Relaxed structures: Bi2Se3

One point defect at a time was put into Bi2Se3: Bi-on-Se antisite; Se interstitial; O interstitial. The perfect cell has 30 atoms. Its lattice was held, and the atoms relaxed.

A neutral Bi-on-Se antisite in Bi2Se3 (R-3c), 30-atom cell, spin-polarized, relaxed in PBEsol:
{"group": "C2", "cell": {"a": 12.814, "b": 7.398, "c": 19.472, "beta": 90.0}, "sites": [["Bi", "2a", 0, 0.9835, 0], ["Bi", "4c", 0.0009, 0.6617, 0.4005], ["Bi", "4c", 0.0156, 0.6747, 0.1078], ["Bi", "4c", 0.16, 0.1638, 0.7615], ["Bi", "4c", 0.1671, 0.1615, 0.5665], ["Bi", "4c", 0.168, 0.1629, 0.2627], ["Bi", "4c", 0.185, 0.1916, 0.0642], ["Se", "2b", 0, 0.3647, 0.5], ["Se", "4c", 0.0128, 0.0187, 0.6624], ["Se", "4c", 0.0205, 0.2908, 0.1602], ["Se", "4c", 0.1369, 0.5268, 0.9973], ["Se", "4c", 0.148, 0.8066, 0.5013], ["Se", "4c", 0.1684, 0.4613, 0.6634], ["Se", "4c", 0.1732, 0.815, 0.8259], ["Se", "4c", 0.1853, 0.515, 0.3309], ["Se", "4c", 0.1901, 0.8755, 0.1587]]}

A neutral Se interstitial in Bi2Se3 (R-3c), 30-atom cell, relaxed in PBEsol:
31
Lattice="-3.699 6.4069 0 3.699 6.4069 0 0 0 -19.4724" pbc="T T T"
Bi 0.009 4.109 -19.215
Se -1.041 10.315 -17.992
Se -1.023 6.521 -17.88
Se 2.179 8.444 -17.903
Bi 0.041 12.681 -16.692
Bi -0.075 8.535 -15.98
Se 0.901 1.978 -14.984
Se 1.544 6.368 -14.726
Se 1.03 10.881 -14.618
Bi 0.032 4.235 -13.376
Bi -0.024 0.116 -12.857
Se -0.636 6.81 -12.377
Se -1.181 2.491 -11.409
Se 2.131 4.403 -11.396
Se -1.881 6.091 -10.427
Bi -0.089 8.621 -9.947
Bi 0.015 4.225 -9.428
Se 1.159 6.684 -8.186
Se 1.111 10.389 -8.078
Se -2.163 8.751 -7.819
Bi -3.655 6.467 -6.824
Bi 0.094 8.44 -6.112
Se -1.437 6.281 -4.924
Se -1.004 10.877 -4.901
Se -1.015 1.787 -4.812
Bi 0.136 4.182 -3.589
Bi -3.595 6.261 -2.948
Se 1.15 2.278 -1.666
Se -2.118 4.093 -1.708
Se 1.213 6.016 -1.624
Bi 0.074 8.379 -0.383

A neutral O interstitial in Bi2Se3 (R-3c), 30-atom cell, relaxed in PBEsol:
31
Lattice="-3.699 6.4069 0 3.699 6.4069 0 0 0 -19.4724" pbc="T T T"
Bi -0.186 4.269 -19.211
Se 2.046 8.514 -17.96
Se -1.216 6.628 -17.885
Se -1.286 10.387 -17.874
Bi 3.539 6.342 -16.596
Bi -0.068 8.572 -15.976
Se 1.001 1.873 -14.763
Se 0.993 10.937 -14.736
Se 1.502 6.577 -14.512
Bi 0.034 4.315 -13.467
Bi -3.566 6.495 -12.747
O 1.91 3.802 -12.451
Se -0.936 6.142 -11.457
Se -1.008 2.429 -11.412
Se 2.436 4.564 -10.911
Bi 0.108 8.508 -10.058
Bi -0.07 4.231 -9.388
Se -2.212 8.455 -8.237
Se 1.024 6.641 -8.069
Se 1.001 10.453 -8.118
Bi 3.625 6.45 -6.782
Bi -0.126 8.571 -6.198
Se 2.478 4.535 -4.922
Se 2.494 8.326 -4.91
Se -1.611 6.455 -4.847
Bi -0.115 4.29 -3.579
Bi 3.572 6.42 -2.953
Se 0.944 2.375 -1.671
Se -2.333 4.254 -1.693
Se 0.98 6.157 -1.643
Bi -0.16 8.512 -0.347
